Relaxed structures: In2GaN2As

Films of In2GaN2As with (11-20) faces were cut to different thicknesses. Each has the bulk's composition, and bare surfaces. Indices refer to the conventional cell of the ordered crystal (P3m1). The in-plane lattice was held at the bulk's, and all atoms relaxed.

The (11-20) surface of In2GaN2As (P3m1), 3.6 Å film, relaxed in PBEsol (VASP):
12
Lattice="9.4364 0 0 0 6.2064 0 0 0 14.791" pbc="T T F"
As 2.253 3.262 5.736
N 8.282 1.039 6.79
In 9.374 2.795 6.883
In 3.48 5.107 7.136
N 5.523 5.514 7.104
Ga 6.475 0.902 7.2
Ga 6.475 4.006 7.591
In 3.48 2.004 7.655
N 5.523 2.411 7.687
In 9.374 5.898 7.908
N 8.282 4.142 8.001
As 2.253 0.159 9.055

The (11-20) surface of In2GaN2As (P3m1), 5.4 Å film, relaxed in PBEsol (VASP):
18
Lattice="9.4364 0 0 0 6.2064 0 0 0 16.582" pbc="T T F"
As 2.377 2.905 5.835
In 3.662 5.08 6.44
N 8.218 1.131 6.57
In 9.258 2.941 6.695
N 5.706 5.365 6.757
Ga 6.408 0.906 6.933
As 2.211 0.024 8.291
In 9.022 0.011 8.291
N 5.626 2.248 8.291
In 3.395 2.324 8.291
Ga 6.321 4.221 8.291
N 8.328 4.167 8.291
Ga 6.408 0.906 9.649
N 5.706 5.365 9.825
In 9.258 2.941 9.887
N 8.218 1.131 10.012
In 3.662 5.08 10.142
As 2.377 2.905 10.747

The (11-20) surface of In2GaN2As (P3m1), 7.2 Å film, relaxed in PBEsol (VASP):
24
Lattice="9.4364 0 0 0 6.2064 0 0 0 18.3729" pbc="T T F"
As 2.372 2.925 5.647
In 3.651 5.042 6.432
N 8.246 1.103 6.679
In 9.334 2.895 6.784
N 5.652 5.415 6.931
Ga 6.443 0.921 7.112
In 3.492 2.253 8.013
As 2.241 0.012 8.235
Ga 6.326 4.168 8.227
N 5.665 2.247 8.291
N 8.304 4.115 8.269
In 9.048 6.143 8.266
N 8.304 1.011 10.103
Ga 6.326 1.065 10.146
In 9.048 3.04 10.107
As 2.241 3.115 10.138
N 5.665 5.35 10.082
In 3.492 5.357 10.36
Ga 6.443 4.024 11.261
N 5.652 2.312 11.442
In 9.334 5.998 11.589
N 8.246 4.206 11.694
In 3.651 1.939 11.941
As 2.372 6.028 12.726
